Relaxed structures: YRuGa5

In YRuGa5, every Ru atom was replaced by Co, Cu or Ir. Each began in the structure of YRuGa5, and the atoms and the lattice relaxed within its symmetry.

YRuGa5 (P4/mmm), relaxed in vdW-DF3-opt2 (Quantum ESPRESSO):
{"group": "P4/mmm", "cell": {"a": 4.284, "c": 6.888}, "sites": [["Ga", "1c", 0.5, 0.5, 0], ["Ga", "4i", 0, 0.5, 0.3049], ["Ru", "1b", 0, 0, 0.5], ["Y", "1a", 0, 0, 0]]}

YRuGa5 (P4/mmm), relaxed in MS2 (VASP):
{"group": "P4/mmm", "cell": {"a": 4.253, "c": 6.868}, "sites": [["Ga", "1c", 0.5, 0.5, 0], ["Ga", "4i", 0, 0.5, 0.3066], ["Ru", "1b", 0, 0, 0.5], ["Y", "1a", 0, 0, 0]]}

YRuGa5 (P4/mmm), relaxed in vdW-DF-C09 (SIESTA):
{"group": "P4/mmm", "cell": {"a": 4.279, "c": 6.888}, "sites": [["Ga", "1c", 0.5, 0.5, 0], ["Ga", "4i", 0, 0.5, 0.3037], ["Ru", "1b", 0, 0, 0.5], ["Y", "1a", 0, 0, 0]]}

YCoGa5 (P4/mmm), relaxed in MS2 (VASP):
{"group": "P4/mmm", "cell": {"a": 4.151, "c": 6.738}, "sites": [["Co", "1b", 0, 0, 0.5], ["Ga", "1c", 0.5, 0.5, 0], ["Ga", "4i", 0, 0.5, 0.3119], ["Y", "1a", 0, 0, 0]]}

YCuGa5 (P4/mmm), relaxed in PBEsol (our DFT code):
{"group": "P4/mmm", "cell": {"a": 4.279, "c": 6.692}, "sites": [["Cu", "1b", 0, 0, 0.5], ["Ga", "1c", 0.5, 0.5, 0], ["Ga", "4i", 0, 0.5, 0.3029], ["Y", "1a", 0, 0, 0]]}

YCuGa5 (P4/mmm), relaxed in LDA (GPAW):
{"group": "P4/mmm", "cell": {"a": 4.229, "c": 6.641}, "sites": [["Cu", "1b", 0, 0, 0.5], ["Ga", "1c", 0.5, 0.5, 0], ["Ga", "4i", 0, 0.5, 0.302], ["Y", "1a", 0, 0, 0]]}

YCuGa5 (P4/mmm), relaxed in MS2 (VASP):
{"group": "P4/mmm", "cell": {"a": 4.289, "c": 6.686}, "sites": [["Cu", "1b", 0, 0, 0.5], ["Ga", "1c", 0.5, 0.5, 0], ["Ga", "4i", 0, 0.5, 0.3031], ["Y", "1a", 0, 0, 0]]}

YCuGa5 (P4/mmm), relaxed in HSE06 (our DFT code):
{"group": "P4/mmm", "cell": {"a": 4.324, "c": 6.796}, "sites": [["Cu", "1b", 0, 0, 0.5], ["Ga", "1c", 0.5, 0.5, 0], ["Ga", "4i", 0, 0.5, 0.3027], ["Y", "1a", 0, 0, 0]]}

YIrGa5 (P4/mmm), relaxed in PBEsol (our DFT code):
{"group": "P4/mmm", "cell": {"a": 4.29, "c": 6.767}, "sites": [["Ga", "1c", 0.5, 0.5, 0], ["Ga", "4i", 0, 0.5, 0.3016], ["Ir", "1b", 0, 0, 0.5], ["Y", "1a", 0, 0, 0]]}

YIrGa5 (P4/mmm), relaxed in vdW-DF3-opt2 (Quantum ESPRESSO):
{"group": "P4/mmm", "cell": {"a": 4.323, "c": 6.81}, "sites": [["Ga", "1c", 0.5, 0.5, 0], ["Ga", "4i", 0, 0.5, 0.3021], ["Ir", "1b", 0, 0, 0.5], ["Y", "1a", 0, 0, 0]]}

YIrGa5 (P4/mmm), relaxed in LDA (GPAW):
{"group": "P4/mmm", "cell": {"a": 4.248, "c": 6.719}, "sites": [["Ga", "1c", 0.5, 0.5, 0], ["Ga", "4i", 0, 0.5, 0.3003], ["Ir", "1b", 0, 0, 0.5], ["Y", "1a", 0, 0, 0]]}

YIrGa5 (P4/mmm), relaxed in MS2 (VASP):
{"group": "P4/mmm", "cell": {"a": 4.287, "c": 6.765}, "sites": [["Ga", "1c", 0.5, 0.5, 0], ["Ga", "4i", 0, 0.5, 0.3021], ["Ir", "1b", 0, 0, 0.5], ["Y", "1a", 0, 0, 0]]}

YIrGa5 (P4/mmm), relaxed in HSE06 (our DFT code):
{"group": "P4/mmm", "cell": {"a": 4.309, "c": 6.857}, "sites": [["Ga", "1c", 0.5, 0.5, 0], ["Ga", "4i", 0, 0.5, 0.3039], ["Ir", "1b", 0, 0, 0.5], ["Y", "1a", 0, 0, 0]]}

YIrGa5 (P4/mmm), relaxed in vdW-DF-C09 (SIESTA):
{"group": "P4/mmm", "cell": {"a": 4.325, "c": 6.79}, "sites": [["Ga", "1c", 0.5, 0.5, 0], ["Ga", "4i", 0, 0.5, 0.3008], ["Ir", "1b", 0, 0, 0.5], ["Y", "1a", 0, 0, 0]]}
